Relaxed structures: W2ZnO4

Biaxial strain was applied to W2ZnO4 in the (111) plane. Positive strain is tensile. Indices refer to the conventional cell of the ordered crystal (Fd-3m). The atoms and the rest of the lattice relaxed, so that the only stress is the imposed one.

W2ZnO4 (Fd-3m), relaxed in LDA (VASP):
{"group": "Fd-3m", "origin": 2, "cell": {"a": 8.451}, "sites": [["O", "32e", 0.0011, 0.0011, 0.2489], ["W", "16c", 0, 0, 0], ["Zn", "8b", 0.125, 0.125, 0.625]]}

W2ZnO4 (Fd-3m), relaxed in HISS (our DFT code):
{"group": "Fd-3m", "origin": 2, "cell": {"a": 8.469}, "sites": [["O", "32e", 0.0014, 0.0014, 0.2486], ["W", "16c", 0, 0, 0], ["Zn", "8b", 0.125, 0.125, 0.625]]}

W2ZnO4 (Fd-3m), -0.75% biaxial strain in the (111) plane, relaxed in r2SCAN (our DFT code):
{"group": "R-3m", "cell": {"a": 5.982, "c": 14.963}, "sites": [["O", "6c", 0, 0, 0.249], ["O", "18h", 0.0035, 0.5017, 0.7502], ["W", "3a", 0, 0, 0], ["W", "9d", 0, 0.5, 0.5], ["Zn", "6c", 0, 0, 0.3732]]}

W2ZnO4 (Fd-3m), -0.75% biaxial strain in the (111) plane, relaxed in PBEsol (our DFT code):
{"group": "R-3m", "cell": {"a": 5.961, "c": 14.902}, "sites": [["O", "6c", 0, 0, 0.2487], ["O", "18h", 0.0035, 0.5018, 0.7503], ["W", "3a", 0, 0, 0], ["W", "9d", 0, 0.5, 0.5], ["Zn", "6c", 0, 0, 0.3731]]}

W2ZnO4 (Fd-3m), -0.75% biaxial strain in the (111) plane, relaxed in HSE06 (our DFT code):
{"group": "R-3m", "cell": {"a": 5.967, "c": 14.91}, "sites": [["O", "6c", 0, 0, 0.2486], ["O", "18h", 0.0043, 0.5021, 0.7505], ["W", "3a", 0, 0, 0], ["W", "9d", 0, 0.5, 0.5], ["Zn", "6c", 0, 0, 0.3733]]}

W2ZnO4 (Fd-3m), -0.75% biaxial strain in the (111) plane, relaxed in HISS (our DFT code):
{"group": "R-3m", "cell": {"a": 5.944, "c": 14.852}, "sites": [["O", "6c", 0, 0, 0.2488], ["O", "18h", 0.0038, 0.5019, 0.7505], ["W", "3a", 0, 0, 0], ["W", "9d", 0, 0.5, 0.5], ["Zn", "6c", 0, 0, 0.3733]]}

W2ZnO4 (Fd-3m), -1.5% biaxial strain in the (111) plane, relaxed in r2SCAN (our DFT code):
{"group": "R-3m", "cell": {"a": 5.936, "c": 15.174}, "sites": [["O", "6c", 0, 0, 0.2509], ["O", "18h", 0.0039, 0.5019, 0.25], ["W", "3b", 0, 0, 0.5], ["W", "9e", 0, 0.5, 0], ["Zn", "6c", 0, 0, 0.1286]]}

W2ZnO4 (Fd-3m), -1.5% biaxial strain in the (111) plane, relaxed in PBEsol (our DFT code):
{"group": "R-3m", "cell": {"a": 5.916, "c": 15.097}, "sites": [["O", "6c", 0, 0, 0.2487], ["O", "18h", 0.0037, 0.5019, 0.7502], ["W", "3a", 0, 0, 0], ["W", "9d", 0, 0.5, 0.5], ["Zn", "6c", 0, 0, 0.3713]]}

W2ZnO4 (Fd-3m), -1.5% biaxial strain in the (111) plane, relaxed in HSE06 (our DFT code):
{"group": "R-3m", "cell": {"a": 5.922, "c": 15.099}, "sites": [["O", "6c", 0, 0, 0.2487], ["O", "18h", 0.0044, 0.5022, 0.7504], ["W", "3a", 0, 0, 0], ["W", "9d", 0, 0.5, 0.5], ["Zn", "6c", 0, 0, 0.3716]]}

W2ZnO4 (Fd-3m), -1.5% biaxial strain in the (111) plane, relaxed in HISS (our DFT code):
{"group": "R-3m", "cell": {"a": 5.899, "c": 15.042}, "sites": [["O", "6c", 0, 0, 0.2489], ["O", "18h", 0.0039, 0.502, 0.7506], ["W", "3a", 0, 0, 0], ["W", "9d", 0, 0.5, 0.5], ["Zn", "6c", 0, 0, 0.3716]]}

W2ZnO4 (Fd-3m), -2.25% biaxial strain in the (111) plane, relaxed in r2SCAN (our DFT code):
{"group": "R-3m", "cell": {"a": 5.891, "c": 15.389}, "sites": [["O", "6c", 0, 0, 0.2492], ["O", "18h", 0.0047, 0.5023, 0.7497], ["W", "3a", 0, 0, 0], ["W", "9d", 0, 0.5, 0.5], ["Zn", "6c", 0, 0, 0.3697]]}

W2ZnO4 (Fd-3m), -2.25% biaxial strain in the (111) plane, relaxed in PBEsol (our DFT code):
{"group": "R-3m", "cell": {"a": 5.871, "c": 15.299}, "sites": [["O", "6c", 0, 0, 0.2513], ["O", "18h", 0.0039, 0.502, 0.2501], ["W", "3b", 0, 0, 0.5], ["W", "9e", 0, 0.5, 0], ["Zn", "6c", 0, 0, 0.1304]]}

W2ZnO4 (Fd-3m), -2.25% biaxial strain in the (111) plane, relaxed in LDA (VASP):
{"group": "R-3m", "cell": {"a": 5.841, "c": 15.211}, "sites": [["O", "6c", 0, 0, 0.251], ["O", "18h", 0.0034, 0.5017, 0.25], ["W", "3b", 0, 0, 0.5], ["W", "9e", 0, 0.5, 0], ["Zn", "6c", 0, 0, 0.1304]]}

W2ZnO4 (Fd-3m), -2.25% biaxial strain in the (111) plane, relaxed in HSE06 (our DFT code):
{"group": "R-3m", "cell": {"a": 5.877, "c": 15.293}, "sites": [["O", "6c", 0, 0, 0.2487], ["O", "18h", 0.0048, 0.5024, 0.7504], ["W", "3a", 0, 0, 0], ["W", "9d", 0, 0.5, 0.5], ["Zn", "6c", 0, 0, 0.37]]}

W2ZnO4 (Fd-3m), -2.25% biaxial strain in the (111) plane, relaxed in HISS (our DFT code):
{"group": "R-3m", "cell": {"a": 5.854, "c": 15.237}, "sites": [["O", "6c", 0, 0, 0.2491], ["O", "18h", 0.0043, 0.5022, 0.7506], ["W", "3a", 0, 0, 0], ["W", "9d", 0, 0.5, 0.5], ["Zn", "6c", 0, 0, 0.3701]]}

W2ZnO4 (Fd-3m), -2.25% biaxial strain in the (111) plane, other dimensions held, relaxed in r2SCAN (our DFT code):
{"group": "R-3m", "cell": {"a": 5.891, "c": 14.763}, "sites": [["O", "6c", 0, 0, 0.2495], ["O", "18h", 0.0016, 0.5008, 0.7501], ["W", "3a", 0, 0, 0], ["W", "9d", 0, 0.5, 0.5], ["Zn", "6c", 0, 0, 0.3728]]}

W2ZnO4 (Fd-3m), -2.25% biaxial strain in the (111) plane, other dimensions held, relaxed in PBEsol (our DFT code):
{"group": "R-3m", "cell": {"a": 5.871, "c": 14.713}, "sites": [["O", "6c", 0, 0, 0.2508], ["O", "18h", 0.0017, 0.5009, 0.2502], ["W", "3b", 0, 0, 0.5], ["W", "9e", 0, 0.5, 0], ["Zn", "6c", 0, 0, 0.1273]]}

W2ZnO4 (Fd-3m), -2.25% biaxial strain in the (111) plane, other dimensions held, relaxed in HSE06 (our DFT code):
{"group": "R-3m", "cell": {"a": 5.877, "c": 14.728}, "sites": [["O", "6c", 0, 0, 0.2491], ["O", "18h", 0.0025, 0.5013, 0.7504], ["W", "3a", 0, 0, 0], ["W", "9d", 0, 0.5, 0.5], ["Zn", "6c", 0, 0, 0.3728]]}

W2ZnO4 (Fd-3m), -2.25% biaxial strain in the (111) plane, other dimensions held, relaxed in HISS (our DFT code):
{"group": "R-3m", "cell": {"a": 5.854, "c": 14.669}, "sites": [["O", "6c", 0, 0, 0.2493], ["O", "18h", 0.0021, 0.5011, 0.7504], ["W", "3a", 0, 0, 0], ["W", "9d", 0, 0.5, 0.5], ["Zn", "6c", 0, 0, 0.3729]]}
